LaAlTe2 (Pm)

The starting structure is a calculated one from the Alexandria database (agm003168976).

Method
VASP relaxed the cell in r2SCAN, with PBE PAW potentials (Al, Te, La), a 450 eV cutoff, Gaussian smearing of 0.02 eV. That geometry also served for the hybrid HSE06 (VASP) and RPA@r2SCAN (VASP). A copy was also relaxed with PBEsol (VASP).

Computing times, on virtual CPUs of a shared AMD EPYC server
Method | k-points | One run
r2SCAN (VASP) | 7×7×5 | not given
r2SCAN (GPAW) | 7×7×5 | 10 min on 2 CPUs
PBEsol (VASP) | 7×7×5 | not given
r2SCAN+D3(BJ) (GPAW) | 7×7×5 | 12 min on 2 CPUs
M11-L (VASP) | 7×7×5 | not given
HSE06 (VASP) | 4×4×3 | not given
TPSSh (VASP) | 4×4×3 | not given
RPA@r2SCAN (VASP) | n/a | not given
One run is the wall time to compute the 4-atom cell from scratch, at fixed geometry with those k-points, plus any analysis of its bands, orbitals and charges, which differs between methods. Semilocal runs correct the energies, forces and stresses of TPSSh (VASP) for a coarse k-mesh, and a single run's time leaves them out. The RPA's time for a cell covers about twenty starts of its program, on the primitive cell and several k-meshes, which count as one run.

Spin-orbit coupling is left out of the properties listed below, though the crystal holds Te. The RPA's numerical error is about 5 meV per atom in a crystal with a clear gap and 15 in one without, or at times three times that, so it doesn't resolve smaller differences.

Structure
The crystal is monoclinic (Pm). Its primitive cell in POSCAR format:
LaAlTe2
1.0
4.5164 0 0.0056
0 4.4202 0
-2.2245 0 5.9552
Al Te La
1 2 1
Direct
0.6846 0.5 0.6004
0.2878 0 0.5833
0.5806 0.5 0.1577
0.0042 0 0.9988

Properties
Band gap (eV): r2SCAN gives 0.54, HSE06 gives 0.68, PBEsol gives 0.30
Formation energy (eV/atom): r2SCAN gives −1.232, PBEsol gives −1.074, RPA@r2SCAN gives −1.225
Volume per atom (Å³): r2SCAN gives 29.73, PBEsol gives 28.15
Bulk modulus (GPa): r2SCAN gives 50, PBEsol gives 55
Harmonic-mean electron mass (m_e): r2SCAN gives 0.420, PBEsol gives 0.363
Harmonic-mean hole mass (m_e): r2SCAN gives 0.18, PBEsol gives 0.12
Shear modulus (GPa): r2SCAN gives 33, PBEsol gives 35

In r2SCAN the gap is indirect; the valence edge is mainly Te p and La f. M11-L typically makes a semiconductor's gap 0.6 eV too narrow. M11-L in the program VASP disagrees on the band gap, giving 1.08 eV.

Stability
At 0 K, PBEsol finds no imaginary vibration at the zone centre.